Crystal record: K2NaLiZn2O4 (Cm)

K2NaLiZn2O4 was derived from RbLiZnO2 (C2/m) by replacing 50% of the Li by Na in an ordered pattern, then replacing Rb by K.

How was it computed?
r2SCAN: meta-GGA DFT (our DFT code), gave the structure
HSE06: hybrid DFT (VASP), at the r2SCAN geometry
PBEsol: plane-wave DFT (our DFT code), relaxed for itself

Computing times, on virtual CPUs of a shared AMD EPYC server
Method | k-points | One run
r2SCAN (our DFT code) | 8×8×4 | 1.9 min on 1 CPU
PBEsol (our DFT code) | 8×8×4 | 72 s on 1 CPU
r2SCAN+rVV10 (our DFT code) | 8×8×4 | 59 s on 1 CPU
PBE0-1/3+SOC (our DFT code) | 4×4×2 | 7.2 min on 2 CPUs
HSE06 (VASP) | 4×4×2 | not given
One run is the wall time to compute the 10-atom cell from scratch, at fixed geometry with those k-points, plus any analysis of its bands, orbitals and charges, which differs between methods.

Where are the atoms?
data_K2NaLiZn2O4
_symmetry_space_group_name_H-M 'Cm'
_symmetry_Int_Tables_number 8
_cell_length_a 12.022
_cell_length_b 3.389
_cell_length_c 8.503
_cell_angle_alpha 90
_cell_angle_beta 124.88
_cell_angle_gamma 90
loop_
_atom_site_label
_atom_site_fract_x
_atom_site_fract_y
_atom_site_fract_z
Na1 0.3449 0 0.5741
Li1 0.6297 0 0.4425
O1 0.1547 0 0.5604
O2 0.8534 0 0.4236
O3 0.4582 0 0.1902
O4 0.5723 0 0.8166
Zn1 0.0511 0 0.678
Zn2 0.9488 0 0.3043
K1 0.1648 0 0.1289
K2 0.8222 0 0.8814

What does the calculation predict?
Band gap (eV): r2SCAN gives 2.25, HSE06 gives 3.33, PBEsol gives 1.65
Formation energy (eV/atom): r2SCAN gives −1.563, PBEsol gives −1.430
Volume per atom (Å³): r2SCAN gives 14.21, PBEsol gives 14.31
Mean static permittivity: r2SCAN gives 10.3, PBEsol gives 11.1

In r2SCAN the gap is direct; the valence edge is mainly O p. PBE0-1/3 typically makes a semiconductor's gap 1.1 eV too wide. The hybrid PBE0-1/3+SOC in our DFT code disagrees on the band gap, giving 4.84 eV.

What is known of its stability?
At 0 K, r2SCAN finds no imaginary vibration at the zone centre.